Relaxed structures: GaSb

The amount of Te in GaSb was varied, by putting it in place of one Sb atom in cells of 36, 16 and 8 atoms. In each cell the atoms and the lattice relaxed.

Te substituting for Sb in GaSb (P63mc), 5.56% Te, relaxed in PBE (VASP):
{"group": "R3m", "cell": {"a": 13.238, "c": 21.588}, "sites": [["Ga", "3a", 0, 0, 0.1155], ["Ga", "3a", 0, 0, 0.4439], ["Ga", "3a", 0, 0, 0.7786], ["Ga", "9b", 0.1021, 0.5511, 0.611], ["Ga", "9b", 0.1106, 0.2213, 0.611], ["Ga", "9b", 0.111, 0.2219, 0.2782], ["Ga", "18c", 0.0001, 0.3341, 0.1115], ["Sb", "3a", 0, 0, 0.3187], ["Sb", "3a", 0, 0, 0.6531], ["Sb", "9b", 0.1094, 0.5547, 0.8192], ["Sb", "9b", 0.1108, 0.2216, 0.4857], ["Sb", "9b", 0.1109, 0.5554, 0.4862], ["Sb", "18c", 0.0015, 0.3348, 0.3197], ["Te", "3a", 0, 0, 0.9852]]}

Te substituting for Sb in GaSb (P63mc), 12.5% Te, relaxed in PBE (VASP):
16
Lattice="-4.4157 0.0014 -7.2389 4.4157 0.0014 -7.2389 -4.4157 -7.6337 0.0014" pbc="T T T"
Te -4.416 -5.082 -11.781
Sb -2.191 -1.289 -11.784
Ga -2.136 -6.407 -10.832
Ga 0 -2.546 -10.832
Sb -6.614 -6.368 -8.131
Sb -2.217 -6.368 -8.131
Sb -4.416 -2.534 -8.139
Sb 0 -2.514 -8.127
Ga -4.416 -5.081 -7.251
Ga 0 -5.079 -7.334
Ga -2.214 -1.275 -7.247
Ga 2.214 -1.275 -7.247
Sb -4.416 -5.077 -4.539
Sb -2.225 -1.29 -4.545
Ga -2.28 -6.408 -3.593
Ga 0 -2.454 -3.594

Te substituting for Sb in GaSb (P63mc), 25% Te, relaxed in PBE (VASP):
8
Lattice="4.4815 0 0 -2.2408 3.8811 0 0 0 14.2589" pbc="T T T"
Te 0 2.587 2.651
Ga 2.241 1.294 3.571
Sb 2.241 1.294 6.286
Ga 0 2.587 7.119
Sb 0 2.587 9.835
Ga 2.241 1.294 10.679
Sb 2.241 1.294 13.409
Ga 0 2.587 14.15
